Computed properties of GeHfO4 (P321)

GeHfO4 was built from GeSiO4 (P321; itself made from SiO2 by substitution) by replacing Si by Hf.

Method
VASP relaxed the cell in r2SCAN, with PBE PAW potentials (O, Ge_d, Hf_pv), a 520 eV cutoff, Gaussian smearing of 0.02 eV. That geometry also served for the hybrid HSE03 (VASP). A copy was also relaxed with PBEsol (GPAW) and the machine-learned potential MACE-MPA-0.

Computing times, on virtual CPUs of a shared Intel Xeon server
Method | k-points | One run
r2SCAN (VASP) | 6×6×3 | not given
r2SCAN (GPAW) | 6×6×3 | 7.1 min on 6 CPUs
PBEsol (GPAW) | 6×6×3 | 5.3 min on 2 CPUs
LAK (VASP) | 6×6×3 | not given
HSE03 (VASP) | 3×3×2 | not given
MACE-MPA-0 | n/a | under 1 s on 1 CPU
One run is the wall time to compute the 12-atom cell from scratch, at fixed geometry with those k-points, plus any analysis of its bands, orbitals and charges, which differs between methods.

Structure
The crystal is trigonal, P321 (No. 150), with a = 5.413 Å, c = 10.089 Å. Its sites are O 3e (0, 0.3564, 0), 3f (0, 0.6031, 1/2), 2d (1/3, 2/3, 0.2731); Hf 2d (1/3, 2/3, 0.0808); Ge 2d (1/3, 2/3, 0.4445). Hf has 4 O at 1.93 to 1.94 Å; Ge has 4 O at 1.73 to 1.75 Å.

Properties
Band gap (eV): r2SCAN gives 4.53, HSE03 gives 5.43, PBEsol gives 3.68
Formation energy (eV/atom): r2SCAN gives −2.606, PBEsol gives −2.345, MACE-MPA-0 gives −2.576
Volume per atom (Å³): r2SCAN gives 21.34, PBEsol gives 21.43, MACE-MPA-0 gives 22.65
Harmonic-mean electron mass (m_e): r2SCAN gives 0.623, PBEsol gives 0.670

In r2SCAN the gap is nearly direct; the valence edge is mainly O p; the conduction edge is mainly Ge s and O s.

Experiment
A sample of this composition has been made, with a cell that fits I41/a (quoted by Shwetha et al., 2014).

Stability
At 0 K, MACE-MPA-0 finds it unstable, with imaginary vibration at the zone centre (down to 35i cm⁻¹).